Crystal record: Cs2GeClBr5 (I4mm)

The starting structure is a calculated one from the Alexandria database (agm005167507).

VASP relaxed the cell in HSE06, with PBE PAW potentials (Cl, Ge_d, Br, Cs_sv), a 500 eV cutoff, Gaussian smearing of 0.02 eV, 25% exact exchange screened at 0.2 1/Å, and energies, forces and stresses corrected to twice the k-points along each axis by r2SCAN's change. A copy was also relaxed with r2SCAN (VASP) and the machine-learned potential PET-OMat-S.

Computing times, on virtual CPUs of a shared AMD EPYC server
Method | k-points | One run
HSE06 (VASP) | 2×2×2 | not given
r2SCAN (VASP) | 5×5×5 | not given
SCAN (GPAW) | 5×5×5 | 7.4 min on 6 CPUs
TASK (GPAW) | 5×5×5 | 7.5 min on 2 CPUs
CAM-B3LYP (VASP) | 2×2×2 | not given
PET-OMat-S | n/a | under 1 s on 1 CPU
One run is the wall time to compute the 9-atom cell from scratch, at fixed geometry with those k-points, plus any analysis of its bands, orbitals and charges, which differs between methods. Semilocal runs correct the energies, forces and stresses of HSE06 (VASP) and CAM-B3LYP (VASP) for a coarse k-mesh, and a single run's time leaves them out.

The formation energy's elemental references include the Br2 molecule. The HSE06 k-mesh is coarse, which can put its gap about 0.05 eV off.

{"space_group": "I4mm (No. 107)", "abc_angstrom": [7.704, 7.704, 10.954], "angles": [90, 90, 90], "sites": [["Cl", "2a", 0, 0, 0.0384], ["Ge", "2a", 0, 0, 0.2485], ["Br", "2a", 0, 0, 0.4767], ["Br", "8c", 0.2283, 0.2283, 0.2493], ["Cs", "4b", 0, 0.5, 0.0001]]}

Property | Method and value
Band gap (eV) | HSE06 gives 2.30, r2SCAN gives 1.31
Formation energy (eV/atom) | HSE06 gives −1.317, r2SCAN gives −1.458, PET-OMat-S gives −1.334
Volume per atom (Å³) | HSE06 gives 36.12, r2SCAN gives 34.60, PET-OMat-S gives 37.34
Bulk modulus (GPa) | PET-OMat-S gives 8
Harmonic-mean electron mass (m_e) | HSE06 gives 0.523, r2SCAN gives 0.474

In HSE06 the gap is direct; the valence edge is mainly Br p; the conduction edge is mainly Br p and Ge s. CAM-B3LYP typically makes a semiconductor's gap 2.5 eV too wide. The hybrid CAM-B3LYP in the program VASP disagrees on the band gap, giving 5.00 eV.

At 0 K, PET-OMat-S finds no imaginary vibration in a supercell of 72 atoms.